Crystal record: BaCa3Ti4O12 (Im-3m)

BaCa3Ti4O12 was derived from PbTiO3 (Pm-3m) by replacing Pb by Ba, then replacing 75% of the Ba by Ca in an ordered pattern.

Method
Quantum ESPRESSO relaxed the cell in PBE, with GBRV 1.5 ultrasoft PBE pseudopotentials, cutoffs of 40 Ry for the orbitals and 320 Ry for the density, and Gaussian smearing of 0.02 eV. That geometry also served for the hybrid PBE0 (VASP) and local-orbital PBEsol+U (SIESTA; U = 3 eV on Ti 3d).

Computing times, on virtual CPUs of a shared Intel Xeon (Granite Rapids) server
Method | k-points | One run
PBE (Quantum ESPRESSO) | 4×4×4 | 2 min on 6 CPUs
PBEsol+U (SIESTA) | 4×4×4 | not given
r2SCAN (our DFT code) | 4×4×4 | not given
PBE0 (VASP) | 2×2×2 | not given
One run is the wall time to compute the 20-atom cell from scratch, at fixed geometry with those k-points, plus any analysis of its bands, orbitals and charges, which differs between methods.

A machine-learned potential finds that this structure, once disturbed, distorts and gains at least 45 meV per atom.

Structure
The crystal is cubic (Im-3m). Its primitive cell in fractional coordinates:
a, b, c = 6.791, 6.791, 6.791 Å; α, β, γ = 109.47°, 109.47°, 109.47°
O 0.2467 0.7533 0
O 0.2467 0.2467 0.4933
O 0.7533 0.7533 0.5067
O 0.7533 0.2467 0
O 0.2467 0.9933 0.7467
O 0.2467 0.5 0.2533
O 0.7533 0.0067 0.2533
O 0.7533 0.5 0.7467
O 0.5 0.2467 0.2533
O 0.5 0.7533 0.7467
O 0.9933 0.2467 0.7467
O 0.0067 0.7533 0.2533
Ti 0.5 0 0
Ti 0.5 0.5 0.5
Ti 0 0 0.5
Ti 0 0.5 0
Ca 0 0 0
Ca 0 0.5 0.5
Ca 0.5 0 0.5
Ba 0.5 0.5 0

Properties
Property | Method and value
Band gap (eV) | PBE gives 1.85, PBE0 gives 4.02, PBEsol+U gives 2.14
Formation energy (eV/atom) | PBE gives −3.081
Volume per atom (Å³) | PBE gives 12.05
Harmonic-mean electron mass (m_e) | PBEsol+U gives 0.604

In PBE the valence edge is mainly O p; the conduction edge is mainly Ti d.

Stability
At 0 K, r2SCAN in our DFT code finds it unstable, with imaginary vibration at the zone centre (down to 180i cm⁻¹).